Relaxed structures: La3GaO

One point defect at a time was put into La3GaO: O vacancy; La vacancy (15-fold site). The perfect cell has 30 atoms. Its lattice was held, and the atoms relaxed.

La3GaO (C2/m), relaxed in PBEsol:
{"group": "C2/m", "cell": {"a": 13.417, "b": 4.348, "c": 9.525, "beta": 98.87}, "sites": [["Ga", "4i", 0.0968, 0.5, 0.5726], ["La", "4i", 0.0418, 0, 0.3313], ["La", "4i", 0.1431, 0.5, 0.9365], ["La", "4i", 0.2482, 0.5, 0.3332], ["O", "4i", 0.2077, 0, 0.9034]]}

A neutral O vacancy in La3GaO (C2/m), 30-atom cell, relaxed in r2SCAN:
29
Lattice="6.8937 -6.6295 -0.0456 -6.8937 -6.6295 0.0456 1.4337 0 -9.5753" pbc="T T T"
La -0.634 -11.037 -8.971
La -0.634 -2.222 -8.971
La -0.644 -6.629 -8.935
O -1.609 -8.827 -8.652
O 5.346 -6.629 -8.662
O -1.609 -4.432 -8.652
La -2.503 -8.859 -6.385
La 1.491 -8.808 -6.416
La 4.476 -6.629 -6.418
La 1.491 -4.451 -6.416
La -2.503 -4.4 -6.385
La -5.384 -6.629 -6.319
Ga -0.497 -11.044 -5.461
Ga -0.575 -6.629 -5.458
Ga -0.497 -2.215 -5.461
Ga 1.97 -11.012 -4.101
Ga 1.927 -6.629 -4.115
Ga 1.97 -2.247 -4.101
La -0.112 -8.831 -3.194
La 3.916 -8.803 -3.223
La -2.944 -6.629 -3.181
La 6.932 -6.629 -3.154
La 3.916 -4.456 -3.223
La -0.112 -4.428 -3.194
O 3.04 -8.814 -0.964
O 3.04 -4.445 -0.964
La 2.031 -10.921 -0.589
La 2.081 -6.629 -0.575
La 2.031 -2.338 -0.589

A neutral O vacancy in La3GaO (C2/m), 30-atom cell, relaxed in PBEsol:
29
Lattice="6.7082 -6.522 -0.0485 -6.7082 -6.522 0.0485 1.4002 0 -9.4219" pbc="T T T"
La -0.594 -10.854 -8.802
La -0.608 -6.522 -8.778
La -0.594 -2.19 -8.802
O -1.564 -8.674 -8.533
O 5.216 -6.522 -8.531
O -1.564 -4.37 -8.533
La -2.46 -8.7 -6.27
La 1.531 -8.672 -6.342
La 4.318 -6.522 -6.301
La 1.531 -4.372 -6.342
La -2.46 -4.344 -6.27
La -5.174 -6.522 -6.225
Ga -0.465 -10.852 -5.385
Ga -0.522 -6.522 -5.383
Ga -0.465 -2.192 -5.385
Ga 1.896 -10.826 -4.014
Ga 1.849 -6.522 -4.035
Ga 1.896 -2.218 -4.014
La 3.859 -8.656 -3.185
La 3.859 -4.388 -3.185
La -0.183 -8.683 -3.099
La -2.849 -6.522 -3.107
La 6.669 -6.522 -3.105
La -0.183 -4.361 -3.099
O 2.961 -8.675 -0.94
O 2.961 -4.369 -0.94
La 1.961 -10.755 -0.624
La 2.012 -6.522 -0.591
La 1.961 -2.289 -0.624

A neutral La vacancy (15-fold site) in La3GaO (C2/m), 30-atom cell, relaxed in r2SCAN (doubtful: the result may have an error that comes from the set-up or the analysis):
29
Lattice="6.8937 -6.6295 -0.0456 -6.8937 -6.6295 0.0456 1.4337 0 -9.5753" pbc="T T T"
La -0.697 -6.629 -9.069
La -0.649 -11.046 -8.954
La -0.649 -2.213 -8.954
O -1.563 -8.849 -8.633
O 5.345 -6.629 -8.619
O -1.563 -4.41 -8.633
La 1.542 -8.919 -6.494
La 1.542 -4.34 -6.494
La -2.436 -8.767 -6.374
La 4.45 -6.629 -6.366
La -2.436 -4.492 -6.374
La -5.409 -6.629 -6.089
Ga -0.371 -6.629 -5.642
Ga -0.561 -10.986 -5.421
Ga -0.561 -2.273 -5.421
Ga 1.943 -6.629 -4.22
Ga 1.948 -10.926 -4.073
Ga 1.948 -2.333 -4.073
La 6.958 -6.629 -3.286
La 3.88 -8.752 -3.198
La -0.165 -8.706 -3.235
La -0.165 -4.553 -3.235
La 3.88 -4.507 -3.198
O 3.037 -8.826 -0.951
O 3.037 -4.433 -0.951
O -4.078 -6.629 -0.673
La 2.064 -11.076 -0.643
La 2.064 -2.183 -0.643
La 2.115 -6.629 -0.547

A neutral La vacancy (15-fold site) in La3GaO (C2/m), 30-atom cell, relaxed in PBEsol (doubtful: the result may have an error that comes from the set-up or the analysis):
29
Lattice="6.7082 -6.522 -0.0485 -6.7082 -6.522 0.0485 1.4002 0 -9.4219" pbc="T T T"
La -0.654 -6.522 -8.9
La -0.622 -10.843 -8.771
La -0.622 -2.201 -8.771
O -1.544 -8.681 -8.484
O 5.252 -6.522 -8.505
O -1.544 -4.363 -8.484
La 1.615 -8.766 -6.369
La 1.615 -4.278 -6.369
La 4.253 -6.522 -6.269
La -2.408 -8.575 -6.224
La -5.357 -6.522 -6.219
La -2.408 -4.469 -6.224
Ga -0.295 -6.522 -5.544
Ga -0.537 -10.795 -5.364
Ga -0.537 -2.249 -5.364
Ga 1.91 -6.522 -4.085
Ga 1.899 -10.811 -4.019
Ga 1.899 -2.233 -4.019
La -0.201 -8.585 -3.155
La 3.841 -8.649 -3.153
La 6.715 -6.522 -3.22
La -0.201 -4.459 -3.155
La 3.841 -4.395 -3.153
O 2.947 -8.696 -0.923
O 2.947 -4.348 -0.923
O -3.963 -6.522 -0.693
La 1.982 -10.895 -0.638
La 2.058 -6.522 -0.578
La 1.982 -2.149 -0.638
